Relaxed structures from a DFT study of interstitial Mo in HfSiO4 (I41/amd)

They can include metastable forms and reference structures, such as a clean host or a free molecule. Learned potentials proposed many of the starting structures, and made any amorphous part.

A periodic cell (Hf16MoO64Si16, charge +4, atomic moments summing to 1.8 μB), relaxed in r2SCAN:
97
Lattice="6.5812 -6.5812 5.9708 6.5812 6.5812 5.9708 -6.5812 -6.5812 5.9708" pbc="T T T"
O -1.234 -1.738 2.617
O 1.229 -1.447 2.605
Si -0.029 -1.608 3.718
Hf 3.381 1.66 3.736
O 3.319 -2.881 4.175
O 3.326 -0.435 4.195
O 0.016 -2.845 4.762
O -0.016 -0.384 4.779
Hf -0.013 -4.951 5.201
Si 3.287 -1.646 5.261
O -2.09 -5.085 5.564
O 2.033 -4.933 5.63
O 4.443 -4.945 5.602
O 2.057 1.676 5.555
O 4.495 1.716 5.627
O -4.621 -5.049 5.874
Si -3.237 -4.162 6.174
O 2.061 -1.68 6.312
O 4.503 -1.663 6.324
Hf 6.417 4.782 6.624
Si 3.243 -4.923 6.701
Hf 0.006 -1.646 6.726
Hf 6.557 -1.605 6.735
Si 3.249 1.682 6.673
O 0.005 -6.18 7.13
O -0.065 -3.73 7.091
O 6.412 -3.689 7.074
O 6.537 0.435 7.104
O 6.637 2.845 7.109
O 6.329 -6.149 7.184
Mo -4.817 -6.381 7.363
O -3.206 -3.635 7.671
O 3.262 0.425 7.726
O 3.3 -6.147 7.766
O 3.283 -3.741 7.808
O 3.255 2.861 7.831
O -3.087 -6.317 7.938
Hf 3.281 -8.164 8.083
Si -0.014 -4.941 8.177
Si 6.386 -4.806 8.206
Hf 3.279 -1.698 8.187
Si 6.582 1.628 8.189
Hf -3.053 -8.41 8.347
O -1.1 -8.289 8.638
O 1.31 -8.273 8.63
O 5.338 -1.659 8.636
O 7.772 -1.668 8.614
O -1.225 -1.617 8.63
O 1.214 -1.647 8.623
O 7.875 -5.018 8.908
O 5.346 1.66 9.232
O -1.206 -4.928 9.292
O 1.207 -4.939 9.26
O 7.772 1.624 9.287
O 5.34 -4.866 9.387
Hf 3.331 1.479 9.542
Si 0.115 -8.233 9.717
Hf 3.239 -4.948 9.715
Si 6.565 -1.667 9.7
Si -0.005 -1.624 9.692
Hf 9.811 1.61 9.707
O 3.311 -7.156 10.018
O 9.831 -2.875 10.05
O 3.25 -2.908 10.141
O 3.312 -0.478 10.071
O 9.838 -0.433 10.109
O 3.209 -9.73 10.766
O 0.083 -9.439 10.793
O 0.016 -7.008 10.763
O -0.024 -2.865 10.763
O 6.608 -2.9 10.766
O 6.557 -0.451 10.78
O -0.028 -0.425 10.81
Hf -0.15 -11.459 11.117
Si 9.806 -1.675 11.131
Hf -0.001 -4.968 11.161
Si 3.332 -1.676 11.178
Si 3.276 -8.136 11.278
Hf 6.518 -4.937 11.292
O 2.058 -4.999 11.584
O 4.471 -4.983 11.641
O 8.635 -1.65 12.243
O 11.024 -1.693 12.213
O 2.047 -1.518 12.212
O 2.056 -8.064 12.326
O 4.522 -8.102 12.296
O 4.506 -1.737 12.293
Si 3.246 -4.966 12.692
Hf 6.592 -1.646 12.655
O 6.605 -6.146 13.117
O 6.592 -3.725 13.11
O 3.264 -6.13 13.812
O 3.212 -3.738 13.758
Hf 3.283 -8.161 14.199
Si 6.598 -4.934 14.198
O 5.346 -4.897 15.246
O 7.795 -4.948 15.31

A periodic cell (Hf16MoO64Si16, charge +2, atomic moments summing to 1.8 μB), relaxed in r2SCAN:
97
Lattice="6.5812 -6.5812 5.9708 6.5812 6.5812 5.9708 -6.5812 -6.5812 5.9708" pbc="T T T"
Mo 1.638 0.093 1.487
O -1.231 -1.737 2.653
O 1.233 -1.636 2.686
Si -0.033 -1.662 3.746
Hf 3.374 1.672 3.757
O 3.301 -0.434 4.109
O 3.319 -2.875 4.161
O 0.026 -2.874 4.81
O -0.033 -0.412 4.787
Hf 0.029 -4.949 5.194
Si 3.285 -1.636 5.222
O -2.05 -4.835 5.518
O 2.056 -4.953 5.638
O 4.46 -4.937 5.601
O 2.058 1.625 5.561
O 4.495 1.646 5.629
O -4.539 -5.043 5.921
O 2.064 -1.641 6.292
O 4.502 -1.621 6.297
Si 3.268 -4.945 6.717
Si -3.09 -4.839 6.712
Hf -0.007 -1.659 6.722
Hf 6.575 -1.631 6.712
Si 3.251 1.634 6.681
Hf 6.428 4.815 6.659
O -0.024 -6.155 7.117
O -0.016 -3.728 7.13
O 6.437 -3.704 7.085
O 6.592 0.408 7.112
O 6.598 2.821 7.104
O 6.174 -6.155 7.192
O -2.899 -6.156 7.727
O 3.298 -6.156 7.802
O -3.162 -3.705 7.834
O 3.291 -3.729 7.79
O 3.256 0.425 7.77
O 3.242 2.845 7.768
Hf 3.269 -8.23 8.211
Si 0.007 -4.945 8.202
Si 6.364 -4.838 8.206
Hf 3.281 -1.661 8.195
Si 6.593 1.615 8.19
Hf -3.152 -8.349 8.261
O -1.155 -8.275 8.625
O 1.241 -8.213 8.617
O 5.346 -1.664 8.628
O 7.781 -1.677 8.61
O -1.227 -1.621 8.622
O 1.211 -1.641 8.627
O 7.814 -5.043 8.996
O 5.362 1.628 9.232
O 1.218 -4.952 9.281
O -1.185 -4.937 9.318
O 7.791 1.627 9.286
O 5.326 -4.835 9.402
Hf 3.329 1.636 9.615
Si 0.049 -8.237 9.707
Hf 3.246 -4.95 9.725
Si 6.571 -1.67 9.698
Si -0.01 -1.636 9.697
Hf 9.849 1.622 9.707
O 3.236 -9.481 10.12
O 3.3 -7.03 10.116
O 3.249 -2.873 10.107
O 9.821 -2.873 10.112
O 3.308 -0.412 10.132
O 9.847 -0.441 10.112
O 0.035 -9.455 10.777
O 0.009 -7.022 10.778
O -0.045 -2.876 10.757
O 6.621 -2.899 10.77
O -0.026 -0.434 10.81
O 6.556 -0.449 10.775
Hf -0.1 -11.49 11.16
Si 3.285 -8.25 11.191
Hf 0.009 -4.96 11.182
Si 3.308 -1.661 11.172
Si 9.807 -1.656 11.182
Hf 6.525 -4.946 11.276
O 2.065 -4.953 11.604
O 4.493 -4.953 11.657
O 2.042 -1.636 12.232
O 2.075 -8.259 12.28
O 4.511 -8.246 12.261
O 4.505 -1.736 12.266
O 11.011 -1.695 12.265
O 8.615 -1.632 12.272
Si 3.263 -4.967 12.701
Hf 6.587 -1.649 12.681
O 6.6 -6.157 13.119
O 6.614 -3.735 13.121
O 3.263 -6.174 13.778
O 3.257 -3.761 13.786
Hf 3.282 -8.211 14.175
Si 6.604 -4.947 14.208
O 7.797 -4.957 15.327
O 5.361 -4.936 15.26

A periodic cell (Hf16MoO64Si16), relaxed in r2SCAN:
97
Lattice="6.5812 -6.5812 5.9708 6.5812 6.5812 5.9708 -6.5812 -6.5812 5.9708" pbc="T T T"
Mo 1.636 0.188 1.491
O -1.23 -1.713 2.659
O 1.231 -1.645 2.706
Si -0.026 -1.661 3.745
Hf 3.323 1.625 3.714
O 3.292 -2.878 4.158
O 3.316 -0.443 4.154
O 0.004 -2.877 4.818
O -0.026 -0.429 4.802
Hf 0.006 -4.95 5.207
Si 3.285 -1.657 5.23
O 2.046 -4.956 5.639
O -2.061 -4.892 5.563
O 4.446 -4.897 5.583
O 2.062 1.615 5.613
O 4.5 1.635 5.636
O -4.506 -4.916 5.705
O 2.063 -1.657 6.299
O 4.5 -1.648 6.308
Si -3.177 -4.9 6.726
Si 3.27 -4.945 6.708
Hf -0.01 -1.658 6.717
Hf 6.573 -1.65 6.709
Si 3.272 1.628 6.701
Hf 6.494 4.886 6.67
O -0.006 -6.163 7.132
O 6.079 -6.151 7.12
O -0.009 -3.733 7.129
O 6.457 -3.701 7.112
O 6.579 0.407 7.122
O 6.589 2.832 7.114
O 3.28 -6.163 7.786
O -2.808 -6.149 7.801
O -3.184 -3.699 7.808
O 3.285 -3.732 7.791
O 3.277 0.414 7.784
O 3.257 2.844 7.783
Hf -3.22 -8.278 8.249
Hf 3.282 -8.238 8.201
Si 0.006 -4.946 8.211
Si 6.451 -4.901 8.194
Hf 3.285 -1.659 8.2
Si 6.579 1.624 8.196
O -1.17 -8.285 8.625
O 1.239 -8.232 8.624
O -1.224 -1.653 8.608
O 1.212 -1.655 8.621
O 5.349 -1.654 8.629
O 7.784 -1.666 8.616
O 7.781 -4.917 9.215
O 1.23 -4.956 9.279
O -1.171 -4.899 9.335
O 5.355 1.633 9.257
O 7.785 1.626 9.286
O 5.336 -4.892 9.358
Si 0.033 -8.253 9.707
Hf 3.271 -4.952 9.713
Si -0.012 -1.658 9.688
Si 6.571 -1.661 9.7
Hf 3.292 1.638 9.67
Hf 9.86 1.633 9.698
O 3.262 -9.461 10.112
O 3.292 -7.025 10.112
O 3.274 -2.876 10.1
O 9.838 -2.879 10.104
O 3.304 -0.428 10.114
O 9.853 -0.445 10.114
O 0.021 -9.462 10.784
O 0.006 -7.028 10.775
O -0.019 -2.88 10.761
O 6.591 -2.879 10.779
O -0.049 -0.444 10.764
O 6.561 -0.444 10.778
Hf -0.047 -11.54 11.203
Si 3.284 -8.242 11.19
Hf 0 -4.95 11.189
Hf 6.563 -4.945 11.221
Si 3.3 -1.66 11.171
Si 9.823 -1.669 11.182
O 2.071 -4.954 11.604
O 4.501 -4.95 11.633
O 2.041 -1.645 12.208
O 2.073 -8.247 12.276
O 4.508 -8.234 12.258
O 4.502 -1.708 12.26
O 11.022 -1.705 12.268
O 8.616 -1.649 12.264
Si 3.278 -4.958 12.694
Hf 6.574 -1.658 12.693
O 6.58 -6.168 13.105
O 6.599 -3.737 13.107
O 3.276 -6.174 13.767
O 3.268 -3.748 13.774
Hf 3.284 -8.23 14.178
Si 6.584 -4.954 14.189
O 7.795 -4.97 15.275
O 5.356 -4.947 15.253

A periodic cell (Hf16MoO64Si16, charge -2), relaxed in r2SCAN:
97
Lattice="6.5812 -6.5812 5.9708 6.5812 6.5812 5.9708 -6.5812 -6.5812 5.9708" pbc="T T T"
O 1.208 -1.65 2.634
O -1.252 -1.699 2.665
Hf 3.078 1.577 3.571
Si -0.019 -1.604 3.714
O 3.308 -0.462 4.136
O 3.274 -2.886 4.16
O 0.021 -2.834 4.79
O 0.019 -0.401 4.805
Hf 0.013 -4.911 5.203
Si 3.29 -1.659 5.224
O -2.045 -4.871 5.555
O 2.051 -4.947 5.646
O 4.44 -4.893 5.574
O -4.464 -4.929 5.657
O 2.07 1.532 5.67
O 4.549 1.584 5.701
O 2.078 -1.66 6.303
O 4.503 -1.662 6.303
Hf 6.466 4.871 6.62
Si 3.284 -4.96 6.705
Si -3.172 -4.879 6.717
Hf 6.577 -1.699 6.73
Hf -0.005 -1.634 6.69
Si 3.303 1.589 6.707
O 6.104 -6.243 6.982
O 0.001 -6.144 7.128
O -0.013 -3.719 7.121
O 6.613 0.378 7.143
O 6.57 2.817 7.104
O 6.494 -3.721 7.157
Mo -4.946 -6.409 7.34
O -2.811 -6.156 7.747
O 3.277 -6.189 7.766
O 3.312 -3.75 7.785
O -3.142 -3.65 7.756
O 3.299 0.391 7.821
O 3.255 2.818 7.789
Hf -3.237 -8.272 8.245
Hf 3.276 -8.264 8.192
Si -0.005 -4.933 8.222
Hf 3.294 -1.676 8.204
Si 6.583 1.616 8.185
Si 6.818 -4.888 8.338
O -1.175 -8.283 8.643
O 1.233 -8.245 8.632
O 1.223 -1.705 8.607
O -1.22 -1.64 8.569
O 5.349 -1.631 8.625
O 7.776 -1.649 8.667
O 5.426 -4.983 9.323
O -1.195 -4.931 9.322
O 1.247 -4.947 9.261
O 5.362 1.638 9.252
O 7.793 1.655 9.277
O 7.691 -4.23 9.624
Si 0.031 -8.276 9.725
Hf 3.355 -4.971 9.68
Si -0.017 -1.692 9.652
Si 6.539 -1.627 9.732
Hf 3.288 1.618 9.678
Hf 9.871 1.633 9.696
O 3.256 -9.465 10.111
O 3.277 -7.034 10.102
O 3.339 -2.896 10.074
O 9.89 -2.873 10.073
O 3.279 -0.461 10.139
O 9.849 -0.44 10.128
O -0.072 -2.904 10.725
O -0.026 -0.472 10.701
O 0.015 -9.485 10.801
O 0.02 -7.052 10.786
O 6.568 -0.37 10.766
O 6.341 -2.735 10.91
Si 3.279 -8.244 11.186
Hf -0.038 -4.974 11.165
Hf 6.569 -4.853 11.234
Si 3.277 -1.711 11.182
Si 9.805 -1.695 11.167
Hf -0.051 -11.591 11.289
O 2.063 -4.957 11.594
O 4.487 -4.952 11.619
O 4.517 -8.209 12.227
O 2.005 -1.843 12.168
O 8.581 -1.685 12.236
O 2.08 -8.256 12.288
O 4.447 -1.671 12.307
O 10.986 -1.735 12.27
Si 3.262 -4.959 12.682
Hf 6.533 -1.622 12.713
O 6.579 -6.173 13.129
O 6.59 -3.729 13.139
O 3.27 -6.177 13.76
O 3.289 -3.763 13.781
Hf 3.282 -8.229 14.196
Si 6.587 -4.962 14.21
O 5.351 -4.961 15.258
O 7.809 -4.98 15.273

A periodic cell (Hf16MoO64Si16, charge -4), relaxed in r2SCAN:
97
Lattice="6.5812 -6.5812 5.9708 6.5812 6.5812 5.9708 -6.5812 -6.5812 5.9708" pbc="T T T"
Mo 1.634 0.088 1.494
O -1.183 -1.665 2.608
O 1.274 -1.837 2.72
Hf 3.096 1.544 3.513
Si 0.012 -1.644 3.708
O 3.338 -2.915 4.204
O 3.324 -0.485 4.212
O -0.046 -2.854 4.818
O 0.023 -0.434 4.801
Hf -0.077 -4.93 5.235
Si 3.303 -1.694 5.265
O -2.149 -4.974 5.581
O 4.475 -4.936 5.58
O 2.035 -4.938 5.666
O 2.06 1.516 5.672
O 4.559 1.591 5.713
O 2.068 -1.707 6.315
O 4.502 -1.66 6.353
Si -3.555 -4.907 6.57
Hf 6.471 4.883 6.603
Si 3.304 -4.948 6.69
Hf -0.014 -1.652 6.685
Hf 6.578 -1.71 6.727
Si 3.297 1.585 6.695
O 6.112 -6.264 7.021
O -0.003 -6.167 7.145
O -0.05 -3.74 7.126
O 6.564 2.806 7.099
O 6.487 -3.699 7.21
O 6.617 0.375 7.151
O -3.215 -3.702 7.713
O 3.279 -6.167 7.773
O 3.328 -3.739 7.793
O 3.3 0.387 7.798
O 3.25 2.832 7.761
O -2.842 -6.254 7.894
Hf 3.323 -8.223 8.17
Si -0.026 -4.948 8.227
Hf 3.288 -1.653 8.233
Si 6.596 1.617 8.196
Hf -3.198 -8.28 8.312
Si 6.837 -4.897 8.355
O -1.13 -8.31 8.639
O -1.229 -1.661 8.565
O 1.206 -1.708 8.6
O 5.345 -1.619 8.649
O 1.277 -8.272 8.665
O 7.773 -1.652 8.656
O 5.428 -4.97 9.34
O -1.198 -4.936 9.337
O 1.241 -4.939 9.253
O 5.369 1.643 9.262
O 7.792 1.65 9.295
O 7.701 -4.205 9.626
Si 0.055 -8.29 9.741
Hf 3.354 -4.929 9.684
Si -0.028 -1.695 9.651
Si 6.546 -1.634 9.734
Hf 9.896 1.607 9.716
Hf 3.277 1.716 9.664
O 3.513 -9.322 9.976
O 3.281 -6.964 10.116
O 3.318 -2.852 10.101
O 9.907 -2.888 10.06
O 9.831 -0.459 10.112
O 3.246 -0.432 10.119
O -0.061 -2.916 10.712
O -0.046 -0.485 10.702
O -0.048 -9.47 10.829
O 0.023 -7.041 10.777
O 6.578 -0.383 10.774
O 6.339 -2.741 10.913
Si 9.8 -1.708 11.148
Si 3.309 -8.215 11.155
Hf -0.04 -4.973 11.174
Hf 6.578 -4.866 11.228
Si 3.262 -1.642 11.211
O 2.161 -10.792 11.268
Hf 0.186 -11.624 11.414
O 2.063 -4.931 11.594
O 4.486 -4.936 11.628
O 2.081 -8.234 12.232
O 4.508 -8.203 12.241
O 2.003 -1.836 12.207
O 8.579 -1.692 12.224
O 10.985 -1.729 12.249
O 4.458 -1.659 12.311
Si 3.258 -4.965 12.693
Hf 6.534 -1.642 12.718
O 6.557 -6.194 13.091
O 6.607 -3.748 13.128
O 3.236 -6.207 13.736
O 3.289 -3.774 13.79
Hf 3.277 -8.292 14.162
Si 6.558 -4.995 14.194
O 7.794 -5.06 15.219
O 5.292 -4.989 15.167

A periodic cell (Hf16MoO64Si16, charge +6), relaxed in r2SCAN:
97
Lattice="6.5812 -6.5812 5.9708 6.5812 6.5812 5.9708 -6.5812 -6.5812 5.9708" pbc="T T T"
O -1.22 -1.768 2.632
O 1.224 -1.834 2.583
Si 0.085 -1.841 3.689
Hf 3.351 1.528 3.837
O 3.237 -0.495 4.146
O 3.256 -2.913 4.151
O -0.171 -0.264 4.256
O 0.037 -2.824 4.914
Hf 0.016 -4.976 5.24
Si 3.241 -1.709 5.225
O -4.532 -5.111 5.605
O 4.572 -4.868 5.648
O 2.098 -5.034 5.673
O -2.073 -4.877 5.68
O 4.503 1.544 5.658
O 2.077 1.562 5.661
O 4.465 -1.721 6.293
O 2.027 -1.634 6.301
Hf 6.5 -1.612 6.562
Hf 6.634 4.721 6.615
Si -3.322 -5.044 6.669
Si 3.335 -4.88 6.679
Si 3.288 1.537 6.735
Hf 0.032 -1.748 6.842
O 6.789 -3.69 7.015
O -0.032 -6.183 7.101
O 6.536 2.755 7.107
O 0.026 -3.764 7.176
O 6.617 0.349 7.168
O 6.426 -6.281 7.278
O 3.639 -6.208 7.739
O -3.691 -3.708 7.673
O 3.187 -3.779 7.85
O 3.316 0.361 7.822
O 3.276 2.76 7.802
O -3.283 -6.134 7.851
Hf 3.157 -8.452 8.128
Hf -3.268 -8.26 8.205
Si -0.041 -5.002 8.21
Si 7.867 -3.657 8.18
Hf 3.295 -1.651 8.213
Si 6.587 1.575 8.238
O -1.223 -8.249 8.583
O 1.21 -8.173 8.594
Mo 5.355 -6.289 8.639
O -1.181 -1.675 8.643
O 5.382 -1.68 8.566
O 7.803 -2.038 8.67
O 1.23 -1.642 8.653
O 1.166 -5.074 9.307
O -1.252 -4.934 9.283
O 5.218 -4.68 9.265
O 7.806 1.648 9.307
O 5.377 1.651 9.322
O 7.824 -4.731 9.354
Si -0.023 -8.238 9.651
Si 0.03 -1.656 9.739
Si 6.493 -1.672 9.719
Hf 3.302 1.607 9.713
Hf 9.882 1.638 9.705
Hf 3.064 -4.771 9.856
O 3.542 -6.955 10.022
O 3.241 -9.417 10.096
O 9.929 -2.923 10.053
O 3.257 -2.813 10.143
O 9.879 -0.478 10.089
O 3.362 -0.421 10.104
O 0.006 -9.457 10.705
O -0.079 -7.032 10.748
O 6.633 -0.436 10.724
O 0.056 -2.931 10.757
O 6.474 -2.857 10.821
O -0.014 -0.475 10.847
Hf 0.022 -11.506 11.095
Si 3.34 -8.186 11.167
Hf -0.044 -5.001 11.214
Si 9.895 -1.72 11.155
Si 3.302 -1.588 11.213
Hf 6.62 -4.833 11.282
O 4.499 -4.921 11.601
O 2.047 -4.921 11.659
O 2.099 -8.086 12.228
O 8.659 -1.726 12.241
O 4.55 -8.23 12.277
O 11.092 -1.758 12.266
O 2.081 -1.614 12.273
O 4.51 -1.615 12.281
Si 3.312 -4.917 12.709
Hf 6.552 -1.643 12.679
O 6.573 -6.194 13.002
O 6.619 -3.749 13.107
O 3.293 -6.136 13.784
O 3.322 -3.718 13.78
Si 6.588 -5.01 14.148
Hf 3.424 -8.104 14.161
O 5.378 -5.016 15.234
O 7.804 -5.002 15.229

A periodic cell (Hf16MoO64Si16, charge -3, atomic moments summing to 0.9 μB), relaxed in r2SCAN:
97
Lattice="6.5812 -6.5812 5.9708 6.5812 6.5812 5.9708 -6.5812 -6.5812 5.9708" pbc="T T T"
Mo 1.63 0.062 1.5
O -1.179 -1.655 2.607
O 1.274 -1.861 2.727
Hf 3.198 1.593 3.606
Si 0.01 -1.644 3.716
O 3.346 -2.912 4.196
O 3.255 -0.478 4.207
O -0.058 -2.857 4.823
O 0.032 -0.428 4.801
Hf -0.098 -4.929 5.241
Si 3.289 -1.689 5.262
O -2.177 -4.976 5.611
O 4.46 -4.92 5.586
O 4.507 1.591 5.635
O 2.029 -4.938 5.657
O 2.048 1.537 5.7
O 2.064 -1.713 6.319
O 4.5 -1.649 6.337
Si -3.585 -4.905 6.598
Hf 6.465 4.845 6.606
Si 3.285 -4.942 6.696
Hf -0.016 -1.651 6.684
Hf 6.575 -1.712 6.732
Si 3.299 1.592 6.705
O 6.164 -6.273 6.942
O -0.005 -6.163 7.146
O -0.047 -3.736 7.126
O 6.593 0.37 7.148
O 6.519 2.785 7.098
O 6.506 -3.711 7.174
O -3.236 -3.714 7.747
O 3.281 -6.164 7.772
O 3.32 -3.735 7.793
O 3.326 0.392 7.8
O 3.288 2.839 7.762
O -2.891 -6.252 7.958
Hf 3.326 -8.223 8.182
Si -0.009 -4.942 8.223
Hf 3.291 -1.653 8.229
Si 6.581 1.603 8.205
Hf -3.194 -8.314 8.302
Si 6.865 -4.881 8.339
O -1.136 -8.285 8.635
O -1.225 -1.652 8.579
O 1.212 -1.717 8.589
O 5.349 -1.627 8.639
O 1.273 -8.271 8.658
O 7.78 -1.655 8.659
O 5.452 -4.963 9.314
O -1.185 -4.923 9.333
O 1.246 -4.941 9.263
O 5.366 1.634 9.285
O 7.796 1.651 9.279
O 7.751 -4.238 9.62
Si -0.01 -1.692 9.649
Si 0.052 -8.274 9.729
Hf 3.375 -4.929 9.676
Si 6.547 -1.633 9.732
Hf 9.878 1.606 9.712
Hf 3.275 1.713 9.68
O 3.494 -9.335 9.991
O 3.284 -6.967 10.114
O 3.324 -2.857 10.098
O 9.935 -2.879 10.078
O 9.828 -0.453 10.113
O 3.235 -0.429 10.121
O -0.063 -2.915 10.715
O 0.031 -0.479 10.7
O -0.074 -9.462 10.809
O 0.027 -7.037 10.777
O 6.575 -0.383 10.774
O 6.354 -2.75 10.902
Si 3.308 -8.216 11.158
Hf -0.022 -4.977 11.18
Hf 6.579 -4.866 11.214
Si 9.803 -1.692 11.158
Si 3.263 -1.646 11.204
Hf 0.075 -11.572 11.317
O 2.111 -10.846 11.279
O 2.06 -4.933 11.609
O 4.488 -4.948 11.606
O 2.074 -8.239 12.229
O 2.008 -1.855 12.207
O 8.583 -1.692 12.23
O 4.503 -8.21 12.252
O 10.99 -1.709 12.251
O 4.455 -1.649 12.31
Si 3.274 -4.979 12.685
Hf 6.533 -1.64 12.707
O 6.53 -6.187 13.091
O 6.567 -3.741 13.128
O 3.261 -6.21 13.743
O 3.338 -3.795 13.791
Hf 3.28 -8.292 14.158
Si 6.558 -4.988 14.187
O 7.81 -5.039 15.188
O 5.349 -4.992 15.256

A periodic cell (Hf16MoO64Si16, charge -1, atomic moments summing to 0.9 μB), relaxed in r2SCAN:
97
Lattice="6.5812 -6.5812 5.9708 6.5812 6.5812 5.9708 -6.5812 -6.5812 5.9708" pbc="T T T"
O 1.184 -1.636 2.618
O -1.263 -1.714 2.669
Si -0.035 -1.617 3.718
Hf 3.26 1.668 3.752
O 3.257 -2.861 4.14
O 3.241 -0.426 4.119
O 0.027 -2.845 4.79
O 0.014 -0.405 4.799
Hf 0.012 -4.919 5.203
Si 3.268 -1.636 5.21
O -2.051 -4.859 5.585
O 2.043 -4.946 5.639
O 4.426 -4.871 5.56
O 4.506 1.609 5.633
O -4.479 -4.949 5.693
O 2.081 1.571 5.707
O 2.07 -1.646 6.302
O 4.494 -1.634 6.276
Hf 6.452 4.839 6.628
Si 3.276 -4.95 6.7
Si -3.178 -4.863 6.736
Hf 6.568 -1.7 6.722
Hf -0.004 -1.635 6.693
Si 3.314 1.607 6.738
O 6.064 -6.246 6.954
O -0.009 -6.145 7.128
O -0.008 -3.717 7.123
O 6.479 -3.713 7.141
O 6.593 0.374 7.134
O 6.542 2.789 7.099
Mo -5.018 -6.455 7.292
O 3.273 -6.176 7.767
O -2.922 -6.146 7.771
O -3.186 -3.677 7.818
O 3.309 -3.741 7.777
O 3.331 0.4 7.827
O 3.291 2.832 7.807
Hf -3.252 -8.297 8.22
Hf 3.271 -8.249 8.205
Si 0.014 -4.932 8.213
Hf 3.296 -1.677 8.197
Si 6.574 1.599 8.194
Si 6.795 -4.902 8.287
O -1.197 -8.264 8.64
O 1.22 -8.24 8.627
O 1.226 -1.709 8.601
O -1.219 -1.635 8.586
O 5.352 -1.63 8.617
O 7.786 -1.671 8.666
O 5.443 -4.978 9.304
O -1.186 -4.93 9.312
O 1.25 -4.948 9.27
O 5.362 1.625 9.273
O 7.794 1.647 9.269
O 7.778 -4.41 9.584
Si 0.016 -8.263 9.714
Hf 3.373 -4.969 9.67
Si -0.003 -1.685 9.658
Si 6.545 -1.633 9.722
Hf 3.29 1.617 9.694
Hf 9.865 1.644 9.689
O 3.238 -9.471 10.124
O 3.283 -7.034 10.106
O 3.354 -2.9 10.059
O 9.909 -2.851 10.111
O 3.265 -0.46 10.147
O 9.84 -0.427 10.122
O -0.075 -2.909 10.724
O 0.031 -0.471 10.716
O 0.001 -9.472 10.791
O 0.011 -7.038 10.777
O 6.564 -0.385 10.766
O 6.409 -2.773 10.875
Si 3.275 -8.246 11.19
Hf 0.011 -4.976 11.175
Hf 6.586 -4.873 11.22
Si 3.287 -1.724 11.175
Si 9.803 -1.655 11.186
Hf -0.086 -11.564 11.267
O 2.076 -4.958 11.595
O 4.501 -4.954 11.606
O 4.51 -8.232 12.242
O 2.041 -1.918 12.188
O 8.581 -1.664 12.249
O 2.073 -8.253 12.29
O 4.466 -1.666 12.293
O 10.981 -1.715 12.28
Si 3.283 -4.965 12.675
Hf 6.537 -1.632 12.702
O 6.587 -6.17 13.124
O 6.585 -3.727 13.136
O 3.28 -6.18 13.755
O 3.315 -3.772 13.779
Hf 3.281 -8.217 14.188
Si 6.593 -4.958 14.207
O 5.359 -4.966 15.263
O 7.813 -4.965 15.277

A periodic cell (Hf16MoO64Si16, charge +1, atomic moments summing to 0.9 μB), relaxed in r2SCAN:
97
Lattice="6.5812 -6.5812 5.9708 6.5812 6.5812 5.9708 -6.5812 -6.5812 5.9708" pbc="T T T"
Mo 1.637 0.13 1.488
O -1.241 -1.73 2.656
O 1.214 -1.635 2.68
Si -0.039 -1.659 3.742
Hf 3.341 1.64 3.716
O 3.317 -0.438 4.132
O 3.303 -2.876 4.162
O 0.024 -2.872 4.809
O -0.037 -0.417 4.792
Hf 0.032 -4.95 5.189
Si 3.289 -1.647 5.227
O -2.037 -4.845 5.515
O 2.057 -4.952 5.636
O 4.455 -4.915 5.597
O 2.054 1.615 5.575
O 4.492 1.637 5.624
O -4.513 -4.989 5.844
O 2.065 -1.644 6.295
O 4.501 -1.638 6.306
Si -3.094 -4.87 6.702
Si 3.27 -4.945 6.716
Hf -0.007 -1.659 6.718
Hf 6.575 -1.642 6.712
Si 3.257 1.628 6.68
Hf 6.466 4.868 6.654
O -0.006 -6.158 7.12
O -0.012 -3.729 7.126
O 6.453 -3.712 7.107
O 6.588 0.408 7.114
O 6.599 2.832 7.102
O 6.099 -6.146 7.187
O -2.826 -6.146 7.732
O 3.281 -6.158 7.798
O -3.177 -3.712 7.812
O 3.286 -3.73 7.794
O 3.263 0.419 7.773
O 3.244 2.841 7.768
Hf 3.274 -8.234 8.2
Si 0.004 -4.945 8.203
Si 6.368 -4.871 8.217
Hf 3.282 -1.66 8.2
Si 6.592 1.625 8.184
Hf -3.19 -8.296 8.265
O -1.16 -8.279 8.627
O 1.241 -8.225 8.623
O 5.347 -1.664 8.633
O 7.781 -1.674 8.61
O -1.226 -1.638 8.613
O 1.21 -1.644 8.624
O 7.787 -4.99 9.075
O 5.362 1.632 9.23
O 1.218 -4.952 9.282
O -1.181 -4.916 9.321
O 7.791 1.627 9.283
O 5.312 -4.845 9.404
Hf 3.319 1.638 9.63
Si 0.041 -8.25 9.711
Hf 3.244 -4.951 9.731
Si 6.573 -1.669 9.701
Si -0.014 -1.647 9.692
Hf 9.861 1.63 9.704
O 3.241 -9.474 10.113
O 3.294 -7.028 10.116
O 3.251 -2.871 10.108
O 9.826 -2.881 10.102
O 3.312 -0.417 10.127
O 9.847 -0.446 10.111
O 0.03 -9.464 10.787
O 0.008 -7.028 10.779
O -0.03 -2.877 10.756
O 6.615 -2.893 10.777
O -0.043 -0.438 10.787
O 6.562 -0.447 10.774
Hf -0.067 -11.522 11.202
Si 3.283 -8.25 11.189
Hf -0.003 -4.953 11.185
Si 3.314 -1.659 11.177
Si 9.815 -1.668 11.178
Hf 6.535 -4.944 11.26
O 2.065 -4.953 11.607
O 4.494 -4.949 11.659
O 2.06 -1.636 12.238
O 2.074 -8.256 12.279
O 4.509 -8.247 12.256
O 4.516 -1.729 12.262
O 11.015 -1.698 12.263
O 8.616 -1.644 12.267
Si 3.264 -4.957 12.706
Hf 6.582 -1.653 12.692
O 6.594 -6.162 13.116
O 6.612 -3.74 13.121
O 3.267 -6.174 13.775
O 3.257 -3.75 13.787
Hf 3.282 -8.222 14.175
Si 6.598 -4.953 14.209
O 7.802 -4.967 15.313
O 5.364 -4.945 15.265
